Relaxed structures: LaTiO3

One point defect at a time was put into LaTiO3: La vacancy; La interstitial. The perfect cell has 30 atoms. Its lattice was held, and the atoms relaxed.

LaTiO3 (P-1), relaxed in r2SCAN:
{"group": "P-1", "cell": {"a": 3.882, "b": 5.9, "c": 6.874, "alpha": 87.36, "beta": 73.6, "gamma": 90.0}, "sites": [["La", "2i", 0.3678, 0.1289, 0.2644], ["O", "2i", 0.0885, 0.6263, 0.8226], ["O", "2i", 0.1817, 0.1217, 0.6366], ["O", "2i", 0.4459, 0.7496, 0.1082], ["Ti", "2i", 0.0681, 0.3039, 0.8644]]}

LaTiO3 (P-1), relaxed in PBEsol:
{"group": "P-1", "cell": {"a": 3.861, "b": 5.849, "c": 6.826, "alpha": 92.58, "beta": 106.43, "gamma": 90.0}, "sites": [["La", "2i", 0.3672, 0.1275, 0.7345], ["O", "2i", 0.0892, 0.6272, 0.1785], ["O", "2i", 0.1815, 0.1188, 0.363], ["O", "2i", 0.4461, 0.7511, 0.8922], ["Ti", "2i", 0.0668, 0.3041, 0.1335]]}

A neutral La vacancy in LaTiO3 (P-1), 30-atom cell, relaxed in r2SCAN:
29
Lattice="-1.6756 3.8822 5.6571 -6.4058 5.8234 -1.5668 -6.4058 -5.8234 -1.5668" pbc="T T T"
O -10.847 -0.004 -1.933
La -8.348 3.828 -1.266
O -4.334 -1.953 -0.293
O -4.34 1.954 -0.327
O -6.197 -3.875 -0.017
O -6.087 0.001 0.013
O -6.191 3.863 -0.028
O -8.072 1.979 0.3
La -1.949 2.017 0.288
O -8.236 5.827 0.251
O -8.128 -2.011 0.353
Ti -6.112 -1.869 0.413
Ti -6.075 5.835 0.389
Ti -6.109 1.89 0.451
Ti -8.462 1.971 2.115
Ti -8.464 5.746 2.088
Ti -8.424 -1.935 2.162
O -6.284 -1.922 2.258
O -6.256 1.927 2.275
La -12.506 1.98 2.275
O -6.37 5.828 2.275
O -8.273 3.883 2.457
O -10.187 1.756 2.598
O -10.17 6.005 2.64
O -8.252 -0.022 2.651
O -8.267 7.795 2.651
La -6.17 3.885 3.802
La -6.095 -0.036 3.878
O -3.779 3.889 4.395

A neutral La vacancy in LaTiO3 (P-1), 30-atom cell, relaxed in PBEsol:
29
Lattice="-1.658 3.8611 5.6088 -6.3593 5.7916 -1.5595 -6.3593 -5.7916 -1.5595" pbc="T T T"
O -10.768 -0.002 -1.951
La -8.286 3.811 -1.264
O -4.294 -1.94 -0.309
O -4.298 1.94 -0.33
O -6.146 -3.851 -0.031
O -6.051 -0.001 -0.006
O -6.141 3.846 -0.034
O -8.157 5.796 0.243
O -8.075 -2.002 0.332
O -8.035 1.975 0.287
La -1.932 1.996 0.279
Ti -6.068 -1.866 0.395
Ti -6.069 1.879 0.424
Ti -6.037 5.802 0.382
Ti -8.352 -1.927 2.136
Ti -8.389 1.966 2.097
Ti -8.392 5.72 2.087
O -6.239 -1.916 2.237
La -12.413 1.963 2.249
O -6.225 1.916 2.253
O -6.291 5.797 2.254
O -8.208 3.862 2.444
O -8.19 -0.025 2.622
O -10.111 1.746 2.593
O -10.1 5.978 2.623
O -8.201 7.754 2.619
La -6.05 -0.032 3.834
La -6.119 3.865 3.767
O -3.75 3.865 4.373

A neutral La interstitial in LaTiO3 (P-1), 30-atom cell, relaxed in r2SCAN:
31
Lattice="-1.6756 3.8822 5.6571 -6.4058 5.8234 -1.5668 -6.4058 -5.8234 -1.5668" pbc="T T T"
O -10.582 0.004 -1.594
La -8.127 -0.032 -1.563
La -8.345 3.847 -1.257
O -4.288 -1.964 -0.261
O -4.286 1.974 -0.26
O -6.198 -3.857 0.032
O -6.13 -0.003 0.032
O -6.235 3.868 0.081
O -8.302 1.793 0.223
O -8.275 5.867 0.212
Ti -6.072 -1.925 0.349
O -8.314 -1.792 0.303
Ti -6.21 5.844 0.292
Ti -6.057 1.911 0.356
La -1.926 2.007 0.355
La -10.191 0.035 0.833
Ti -8.239 1.951 2.148
Ti -8.324 5.878 2.113
Ti -8.326 -1.975 2.26
O -6.29 -1.959 2.263
O -6.258 1.912 2.288
O -8.241 3.903 2.334
O -6.221 5.883 2.306
La -12.669 2.033 2.362
O -8.313 0.021 2.535
O -10.246 1.851 2.546
O -8.359 7.772 2.544
O -10.186 5.826 2.745
La -6.212 3.843 3.84
La -6.143 -0.042 3.85
O -3.856 4.017 4.21

A neutral La interstitial in LaTiO3 (P-1), 30-atom cell, relaxed in PBEsol:
31
Lattice="-1.658 3.8611 5.6088 -6.3593 5.7916 -1.5595 -6.3593 -5.7916 -1.5595" pbc="T T T"
O -10.518 0.005 -1.602
La -8.084 -0.03 -1.564
La -8.296 3.839 -1.262
O -4.26 -1.947 -0.275
O -4.261 1.956 -0.275
O -6.158 -3.835 0.009
O -6.099 -0.004 -0.002
O -6.195 3.847 0.056
O -8.218 1.784 0.2
O -8.213 5.835 0.201
Ti -6.055 -1.913 0.348
O -8.234 -1.786 0.285
Ti -6.036 1.902 0.343
La -1.929 1.986 0.347
Ti -6.155 5.813 0.289
La -10.092 0.022 0.834
Ti -8.185 1.941 2.124
Ti -8.259 5.846 2.096
Ti -8.252 -1.958 2.236
O -6.209 -1.946 2.254
O -6.185 1.9 2.259
La -12.561 2.01 2.328
O -8.18 3.883 2.306
O -6.17 5.853 2.278
O -8.246 0.016 2.52
O -10.162 1.837 2.541
O -8.292 7.732 2.531
O -10.111 5.805 2.732
La -6.093 -0.026 3.821
La -6.157 3.82 3.796
O -3.822 3.99 4.2
